Crystal record: Ti5AlSb2 (I4/mcm)

The starting structure is a calculated one from the Materials Cloud three-dimensional crystals database, as copied in the data set Massive Atomic Diversity.

How was it computed?
Our DFT code relaxed the cell in r2SCAN, with our DFT code's soft PAW datasets, plane waves to 500 eV, Gaussian smearing of 0.1 eV. That geometry also served for the hybrid HSE06 (our DFT code). A copy was also relaxed with PBEsol (our DFT code) and the machine-learned potential PET-OMAD-S.

Computing times, on virtual CPUs of a shared AMD EPYC server
Method | k-points | One run
r2SCAN (our DFT code) | 6×6×6 | 93 s on 2 CPUs
r2SCAN (VASP) | 6×6×6 | not given
PBEsol (our DFT code) | 6×6×6 | 85 s on 2 CPUs
r2SCAN (our DFT code, second run) | 6×6×6 | 72 s on 2 CPUs
HSE06 (our DFT code) | 6×6×6 | 67 s on 16 CPUs
HISS (our DFT code) | 6×6×6 | 74 s on 16 CPUs
PET-OMAD-S | n/a | under 1 s on 1 CPU
One run is the wall time to compute the 16-atom cell from scratch, at fixed geometry with those k-points, plus any analysis of its bands, orbitals and charges, which differs between methods.

HSE06 tends to make a metal's bands too wide and its moments too large, so a GGA is often nearer to measurement. The density of states is a broadened average over interpolated bands, and can be 20% or more from the value at the Fermi level itself.

Where are the atoms?
The crystal is tetragonal, I4/mcm (No. 140), with a = 10.457 Å, c = 5.210 Å. Its sites are Al 4a (0, 0, 1/4); Ti 4b (0, 1/2, 1/4), 16k (0.0759, 0.2182, 0); Sb 8h (0.3368, 0.1632, 0).

What is known of its stability?
At 0 K, PBEsol finds no imaginary vibration at the zone centre.

What does the calculation predict?
Property | Method and value
Formation energy (eV/atom) | r2SCAN gives −0.578, PBEsol gives −0.557, PET-OMAD-S gives −0.550
Volume per atom (Å³) | r2SCAN gives 17.80, PBEsol gives 17.36, PET-OMAD-S gives 17.35
Bulk modulus (GPa) | PBEsol gives 127, PET-OMAD-S gives 116
Density of states within 0.4 eV of E_F (states/eV per atom) | r2SCAN gives 0.84, HSE06 gives 0.56, PBEsol gives 0.94
Shear modulus (GPa) | PBEsol gives 69, PET-OMAD-S gives 61
Debye temperature from elasticity (K) | PBEsol gives 431, PET-OMAD-S gives 405
Highest phonon at Γ (cm⁻¹) | PBEsol gives 453, PET-OMAD-S gives 446

It has no band gap in r2SCAN, and the states at the Fermi level are mainly Ti d. It has none in HSE06 or HISS either.